KH2PO3Se (Cm)

This crystal was built from KH2PO3S (Cm) by replacing S by Se.

Method
We optimised the atoms and lattice with plane-wave PBEsol in VASP, keeping the symmetry. For comparison we relaxed it with the machine-learned potential SevenNet-l3i5+D3(BJ).

Computing times, on virtual CPUs of a shared Intel Xeon server
Method | k-points | One run
PBEsol (VASP) | 5×5×4 | 46 s on 1 CPU
SevenNet-l3i5+D3(BJ) | n/a | under 1 s on 1 CPU
One run is the wall time to compute the 8-atom cell from scratch, at fixed geometry with those k-points, plus any analysis of its bands, orbitals and charges, which differs between methods.

The formation energy's elemental references include orthorhombic P.

Structure
The crystal is monoclinic (Cm). Its primitive cell in JSON:
{"lattice_angstrom": [[3.2622, -3.1594, -0.034], [3.2622, 3.1594, -0.034], [-1.9319, 0.0, 5.7422]], "species": ["H", "H", "O", "O", "O", "P", "Se", "K"], "fractional": [[0.204, 0.8374, 0.1914], [0.8374, 0.204, 0.1914], [0.1049, 0.1049, 0.1083], [0.2615, 0.6542, 0.2724], [0.6542, 0.2615, 0.2724], [0.3455, 0.3455, 0.1173], [0.386, 0.386, 0.7817], [0.8407, 0.8407, 0.6069]]}

Properties
Property | Method and value
Band gap (eV) | PBEsol gives 3.86
Formation energy (eV/atom) | PBEsol gives −1.545, SevenNet-l3i5+D3(BJ) gives −1.501
Volume per atom (Å³) | PBEsol gives 14.74, SevenNet-l3i5+D3(BJ) gives 14.86
Mean static permittivity | PBEsol gives 6.9
Bulk modulus (GPa) | PBEsol gives 24, SevenNet-l3i5+D3(BJ) gives 24
Harmonic-mean electron mass (m_e) | PBEsol gives 0.428
Long-wavelength refractive index | PBEsol gives 1.73
Shear modulus (GPa) | PBEsol gives 14, SevenNet-l3i5+D3(BJ) gives 13

In PBEsol the gap is indirect; the valence edge is mainly Se p.

Stability
At 0 K, PBEsol finds no imaginary vibration at the zone centre.